Tetragonal Mo2Rh2Cu from first principles

Mo2Rh2Cu was modelled from Mo2Ag2Cu (Fmm2; itself made from Ag by substitution) by replacing Ag by Rh.

We optimised the atoms and lattice with plane-wave PBE in VASP, keeping the symmetry. For comparison we relaxed it with the machine-learned potential SevenNet-0 and r2SCAN (our DFT code).

Computing times, on virtual CPUs of a shared Intel Xeon (Granite Rapids) server
Method | k-points | One run
PBE (VASP) | 13×13×13 | not given
r2SCAN (our DFT code) | 13×13×13 | 1.9 min on 2 CPUs
SevenNet-0 | n/a | under 1 s on 1 CPU
One run is the wall time to compute the 5-atom cell from scratch, at fixed geometry with those k-points, plus any analysis of its bands, orbitals and charges, which differs between methods.

The density of states is a broadened average over interpolated bands, and can be 20% or more from the value at the Fermi level itself.

Formation energy (eV/atom): PBE gives −0.054, SevenNet-0 gives −0.132, r2SCAN gives −0.050
Volume per atom (Å³): PBE gives 14.31, SevenNet-0 gives 14.57, r2SCAN gives 13.98
Bulk modulus (GPa): SevenNet-0 gives 214
Density of states at E_F (states/eV per atom): PBE gives 0.80, r2SCAN gives 0.73

It has no band gap in PBE, and the states at the Fermi level are mainly Mo d and Rh d.

At 0 K, SevenNet-0 finds no imaginary vibration in a supercell of 80 atoms.

Tetragonal, I4mm (No. 107), with a = 2.759 Å, c = 18.793 Å
Cu 2a (0, 0, 0.9979)
Mo 2a (0, 0, 0.8042), 2a (0, 0, 0.5970)
Rh 2a (0, 0, 0.4015), 2a (0, 0, 0.1994)